Relaxed structures: La3TiAl2O9

In La3TiAl2O9, every Ti atom was replaced by Sc, Mn, Ru or Bi. Each began in the structure of La3TiAl2O9, and the atoms and the lattice relaxed within its symmetry.

La3RuAl2O9 (P4/mmm), spin-polarized, unstable to distortion according to a learned potential, relaxed in PBE (VASP):
{"group": "P4/mmm", "cell": {"a": 3.876, "c": 11.576}, "sites": [["Al", "2g", 0, 0, 0.3385], ["La", "1d", 0.5, 0.5, 0.5], ["La", "2h", 0.5, 0.5, 0.171], ["O", "1b", 0, 0, 0.5], ["O", "2f", 0, 0.5, 0], ["O", "2g", 0, 0, 0.1766], ["O", "4i", 0, 0.5, 0.3373], ["Ru", "1a", 0, 0, 0]]}
